Relaxed structures: InAl2As3

A uniaxial stress strained InAl2As3 along [0001]. Positive strain is tensile. Indices refer to the conventional cell of the ordered crystal (P3m1). On the cubic axes of the simpler crystal in which Al and In aren't told apart, [0001] is of the type <111>. The atoms and the rest of the lattice relaxed, so that the only stress is the imposed one.

InAl2As3 (P3m1), relaxed in PBE+D3(BJ) (CP2K):
{"group": "P3m1", "cell": {"a": 4.119, "c": 10.115}, "sites": [["Al", "1b", "1/3", "2/3", 0.3395], ["Al", "1c", "2/3", "1/3", 0.6595], ["As", "1a", 0, 0, 0.2641], ["As", "1b", "1/3", "2/3", 0.5834], ["As", "1c", "2/3", "1/3", 0.9012], ["In", "1a", 0, 0, 0.0023]]}

InAl2As3 (P3m1), +0.8% uniaxial strain along [0001], relaxed in PBEsol (VASP):
{"group": "P3m1", "cell": {"a": 4.104, "c": 10.161}, "sites": [["Al", "1b", "1/3", "2/3", 0.3394], ["Al", "1c", "2/3", "1/3", 0.6606], ["As", "1a", 0, 0, 0.2623], ["As", "1b", "1/3", "2/3", 0.583], ["As", "1c", "2/3", "1/3", 0.9022], ["In", "1a", 0, 0, 0.0024]]}

InAl2As3 (P3m1), +1.6% uniaxial strain along [0001], relaxed in PBEsol (VASP):
{"group": "P3m1", "cell": {"a": 4.097, "c": 10.242}, "sites": [["Al", "1b", "1/3", "2/3", 0.3398], ["Al", "1c", "2/3", "1/3", 0.6612], ["As", "1a", 0, 0, 0.2618], ["As", "1b", "1/3", "2/3", 0.5826], ["As", "1c", "2/3", "1/3", 0.9018], ["In", "1a", 0, 0, 0.0028]]}

InAl2As3 (P3m1), +2.4% uniaxial strain along [0001], relaxed in PBEsol (VASP):
{"group": "P3m1", "cell": {"a": 4.091, "c": 10.322}, "sites": [["Al", "1b", "1/3", "2/3", 0.3402], ["Al", "1c", "2/3", "1/3", 0.6616], ["As", "1a", 0, 0, 0.2613], ["As", "1b", "1/3", "2/3", 0.5821], ["As", "1c", "2/3", "1/3", 0.9015], ["In", "1a", 0, 0, 0.0032]]}

InAl2As3 (P3m1), +2.4% uniaxial strain along [0001], relaxed in LDA (our DFT code):
{"group": "P3m1", "cell": {"a": 4.052, "c": 10.221}, "sites": [["Al", "1b", "1/3", "2/3", 0.34], ["Al", "1c", "2/3", "1/3", 0.6617], ["As", "1a", 0, 0, 0.2612], ["As", "1b", "1/3", "2/3", 0.5821], ["As", "1c", "2/3", "1/3", 0.9016], ["In", "1a", 0, 0, 0.0034]]}

InAl2As3 (P3m1), +2.4% uniaxial strain along [0001], relaxed in r2SCAN (our DFT code):
{"group": "P3m1", "cell": {"a": 4.093, "c": 10.339}, "sites": [["Al", "1b", "1/3", "2/3", 0.3406], ["Al", "1c", "2/3", "1/3", 0.6615], ["As", "1a", 0, 0, 0.2619], ["As", "1b", "1/3", "2/3", 0.5821], ["As", "1c", "2/3", "1/3", 0.9008], ["In", "1a", 0, 0, 0.0031]]}

InAl2As3 (P3m1), +2.4% uniaxial strain along [0001], relaxed in PBE+D3(BJ) (CP2K):
{"group": "P3m1", "cell": {"a": 4.099, "c": 10.358}, "sites": [["Al", "1b", "1/3", "2/3", 0.3409], ["Al", "1c", "2/3", "1/3", 0.661], ["As", "1a", 0, 0, 0.2626], ["As", "1b", "1/3", "2/3", 0.582], ["As", "1c", "2/3", "1/3", 0.8999], ["In", "1a", 0, 0, 0.0036]]}

InAl2As3 (P3m1), +2.4% uniaxial strain along [0001], other dimensions held, relaxed in PBEsol (VASP):
{"group": "P3m1", "cell": {"a": 4.111, "c": 10.322}, "sites": [["Al", "1b", "1/3", "2/3", 0.34], ["Al", "1c", "2/3", "1/3", 0.6615], ["As", "1a", 0, 0, 0.2615], ["As", "1b", "1/3", "2/3", 0.5824], ["As", "1c", "2/3", "1/3", 0.9018], ["In", "1a", 0, 0, 0.0028]]}
